Relaxed structures: YSc2GaN4

The Sc and Y atoms of YSc2GaN4 were arranged in different patterns on the sites that they share. All patterns used one cell of 16 atoms with 6 of these sites, and the atoms and the lattice relaxed.

YSc2GaN4 (P1), Cm order with 54% unlike pairs, relaxed in HSE06 (VASP):
16
Lattice="-5.2585 1.5923 -0.0778 0.0013 6.3732 -0.0005 0.8747 -3.186 -5.6245" pbc="T T T"
N -0.616 -1.592 -4.943
N -0.615 1.595 -4.943
Ga -2.076 -0.001 -4.442
Ga -2.076 3.186 -4.442
N -3.25 1.592 -3.652
N -3.25 4.779 -3.652
Y 0.428 -1.593 -2.839
Y 0.429 1.593 -2.839
N -0.976 0 -1.925
N -0.975 3.187 -1.925
Sc -2.376 1.593 -1.397
Sc -2.375 4.78 -1.397
N -3.824 3.186 -0.712
N -3.823 6.373 -0.713
Sc -0.022 3.187 -0.01
Sc -0.021 6.373 -0.01

YSc2GaN4 (started in P1), Cm order with 54% unlike pairs, relaxed in PBEsol (VASP) (doubtful: it relaxed to a cell whose proportions differ from the given one's by over 8%):
{"group": "Cm", "cell": {"a": 10.471, "b": 3.18, "c": 5.674, "beta": 97.95}, "sites": [["Ga", "2a", 0.2619, 0, 0.7812], ["N", "2a", 0.1213, 0, 0.3382], ["N", "2a", 0.131, 0.5, 0.8764], ["N", "2a", 0.362, 0.5, 0.6379], ["N", "2a", 0.3738, 0, 0.1175], ["Sc", "2a", 0.0026, 0, 0.0025], ["Sc", "2a", 0.2466, 0.5, 0.2412], ["Y", "2a", 0.0009, 0.5, 0.5051]]}

YSc2GaN4 (P1), Cm order with 54% unlike pairs, relaxed in r2SCAN (VASP):
16
Lattice="-5.2736 1.5984 -0.082 -0.0005 6.3921 0 0.8736 -3.1962 -5.6507" pbc="T T T"
N -0.625 -1.598 -4.967
N -0.625 1.598 -4.967
Ga -2.086 0.001 -4.474
Ga -2.086 3.197 -4.474
N -3.258 1.599 -3.669
N -3.259 4.795 -3.669
Y 0.429 -1.598 -2.854
Y 0.429 1.598 -2.854
N -0.978 0 -1.925
N -0.978 3.196 -1.925
Sc -2.384 1.598 -1.407
Sc -2.385 4.794 -1.407
N -3.837 3.196 -0.717
N -3.837 6.392 -0.717
Sc -0.024 3.196 -0.011
Sc -0.025 6.392 -0.011

YSc2GaN4 (P1), P1 order with 54% unlike pairs, relaxed in HSE06 (VASP):
16
Lattice="-5.2732 1.5961 -0.0539 0.0037 6.3967 0.0004 0.9002 -3.1982 -5.5536" pbc="T T T"
Y 0.89 0.016 -5.525
N -0.644 -1.633 -4.867
N -0.619 1.637 -4.808
Ga -1.999 -0.024 -4.314
Ga -1.964 3.19 -4.192
N -3.298 4.754 -3.553
N -3.293 1.648 -3.509
Y -4.817 -0.002 -2.859
Sc 0.421 1.6 -2.767
N -1 3.163 -2.086
N -0.955 0.033 -1.982
Sc -2.401 1.588 -1.427
Sc -2.402 4.813 -1.428
N -3.812 3.168 -0.741
N -3.804 6.423 -0.739
Sc -5.258 7.985 -0.059

YSc2GaN4 (P1), P1 order with 54% unlike pairs, relaxed in PBEsol (VASP) (doubtful: it relaxed to a cell whose proportions differ from the given one's by over 8%):
16
Lattice="-5.251 1.5914 -0.0607 0.0041 6.3792 -0.0008 0.8892 -3.1884 -5.542" pbc="T T T"
Y 0.875 0.019 -5.514
N -0.646 -1.632 -4.866
N -0.623 1.636 -4.802
Ga -1.995 -0.019 -4.303
Ga -1.957 3.181 -4.184
N -3.285 1.646 -3.502
N -3.288 4.736 -3.548
Y -4.797 -0.004 -2.862
Sc 0.428 1.597 -2.754
N -0.998 3.153 -2.077
N -0.952 0.033 -1.971
Sc -2.393 1.584 -1.427
Sc -2.395 4.8 -1.43
N -3.802 3.158 -0.758
N -3.791 6.406 -0.756
Sc -5.247 1.584 -0.073

YSc2GaN4 (P1), P1 order with 54% unlike pairs, relaxed in r2SCAN (VASP):
16
Lattice="-5.2899 1.6026 -0.0602 0.0012 6.4144 0.0023 0.8973 -3.209 -5.5829" pbc="T T T"
Y 0.884 0.017 -5.553
N -0.657 -1.64 -4.895
N -0.633 1.639 -4.828
Ga -2.016 -0.036 -4.369
Ga -1.975 3.193 -4.208
N -3.308 4.767 -3.572
N -3.309 1.662 -3.529
Y -4.833 0.002 -2.882
Sc 0.418 1.604 -2.78
N -1.006 3.171 -2.096
N -0.951 0.035 -1.972
Sc -2.409 1.591 -1.44
Sc -2.412 4.832 -1.441
N -3.819 6.442 -0.752
N -3.823 3.178 -0.743
Sc -5.281 8.008 -0.066

YSc2GaN4 (P1), P1 order with 50% unlike pairs, relaxed in HSE06 (VASP):
16
Lattice="-5.2921 1.6031 -0.0851 -0.0051 6.3958 -0.0036 0.8753 -3.1955 -5.5715" pbc="T T T"
Sc -4.36 -1.586 -5.641
Y 0.854 -0.009 -5.527
N -0.669 -1.645 -4.846
N -0.626 1.655 -4.812
Ga -1.856 3.196 -4.065
Ga -1.954 -0.017 -4.045
N -3.327 1.593 -3.558
N -3.391 4.825 -3.643
Sc -4.841 0.013 -2.882
Sc -4.847 3.2 -2.882
N -0.978 0.037 -2.181
N -0.98 3.168 -2.172
Sc -2.47 1.592 -1.447
Y -2.448 4.814 -1.413
N -3.934 3.12 -0.898
N -3.962 6.482 -0.924

YSc2GaN4 (P1), P1 order with 50% unlike pairs, relaxed in PBEsol (VASP) (doubtful: it relaxed to a cell whose proportions differ from the given one's by over 8%):
16
Lattice="-5.274 1.5998 -0.092 -0.0058 6.3802 -0.0033 0.8649 -3.1881 -5.5499" pbc="T T T"
Sc -4.363 -1.582 -5.63
Y 0.837 -0.011 -5.503
N -0.673 -1.644 -4.835
N -0.626 1.653 -4.798
Ga -1.865 3.189 -4.055
Ga -1.954 -0.016 -4.04
N -3.393 4.813 -3.634
N -3.322 1.59 -3.545
Sc -4.823 0.012 -2.873
Sc -4.825 3.194 -2.874
N -0.971 0.039 -2.166
N -0.975 3.159 -2.157
Sc -2.457 1.588 -1.445
Y -2.44 4.803 -1.409
N -3.923 3.11 -0.907
N -3.951 6.469 -0.931

YSc2GaN4 (P1), P1 order with 50% unlike pairs, relaxed in r2SCAN (VASP):
16
Lattice="-5.3101 1.6105 -0.0942 -0.0087 6.4134 -0.0029 0.8706 -3.2054 -5.5988" pbc="T T T"
Sc -4.381 -1.588 -5.674
Y 0.844 -0.012 -5.552
N -0.683 -1.654 -4.875
N -0.637 1.661 -4.838
Ga -1.963 -0.018 -4.056
Ga -1.865 3.2 -4.077
N -3.411 4.844 -3.669
N -3.338 1.602 -3.584
Sc -4.858 0.015 -2.903
Sc -4.864 3.212 -2.903
N -0.986 0.039 -2.2
N -0.988 3.177 -2.184
Sc -2.482 1.598 -1.457
Y -2.461 4.83 -1.417
N -3.957 3.129 -0.923
N -3.987 6.504 -0.946

YSc2GaN4 (P1), Cm order with 46% unlike pairs, relaxed in HSE06 (VASP):
16
Lattice="-5.3183 1.5966 -0.0915 0.0006 6.3884 0 0.8689 -3.1941 -5.5488" pbc="T T T"
Sc 0.864 0 -5.519
Sc 0.865 3.195 -5.519
N -0.64 -1.597 -4.767
N -0.64 1.598 -4.767
Ga -2.079 -0.001 -4.37
Ga -2.079 3.193 -4.37
N -3.412 1.597 -3.61
N -3.412 4.791 -3.61
Sc 0.411 -1.597 -2.812
Sc 0.411 1.597 -2.812
N -0.839 0 -1.999
N -0.839 3.194 -1.999
Y -2.42 1.597 -1.483
Y -2.42 4.791 -1.483
N -3.928 3.194 -0.683
N -3.928 6.388 -0.683

YSc2GaN4 (P1), Cm order with 46% unlike pairs, relaxed in PBEsol (VASP) (doubtful: it relaxed to a cell whose proportions differ from the given one's by over 8%):
16
Lattice="-5.3048 1.5934 -0.105 0 6.3736 0.0001 0.8524 -3.1869 -5.5216" pbc="T T T"
Sc 0.836 0 -5.497
Sc 0.836 3.187 -5.496
N -0.647 -1.593 -4.745
N -0.647 1.593 -4.745
Ga -2.084 -0.001 -4.355
Ga -2.084 3.186 -4.355
N -3.42 1.593 -3.6
N -3.42 4.78 -3.6
Sc 0.417 -1.593 -2.795
Sc 0.417 1.594 -2.795
N -0.836 0 -1.982
N -0.836 3.187 -1.982
Y -2.418 1.593 -1.488
Y -2.418 4.78 -1.488
N -3.926 3.187 -0.7
N -3.926 6.374 -0.7

YSc2GaN4 (P1), Cm order with 46% unlike pairs, relaxed in r2SCAN (VASP):
16
Lattice="-5.3362 1.6005 -0.1071 0.0006 6.4038 -0.0005 0.8563 -3.2014 -5.5777" pbc="T T T"
Sc 0.846 3.202 -5.55
Sc 0.846 0 -5.55
N -0.661 -1.601 -4.79
N -0.661 1.601 -4.79
Ga -2.107 0.003 -4.417
Ga -2.106 3.205 -4.417
N -3.433 1.6 -3.64
N -3.433 4.802 -3.64
Sc 0.406 -1.601 -2.831
Sc 0.407 1.6 -2.831
N -0.834 0 -1.994
N -0.834 3.202 -1.995
Y -2.431 1.601 -1.508
Y -2.431 4.802 -1.508
N -3.94 3.201 -0.693
N -3.94 6.403 -0.693
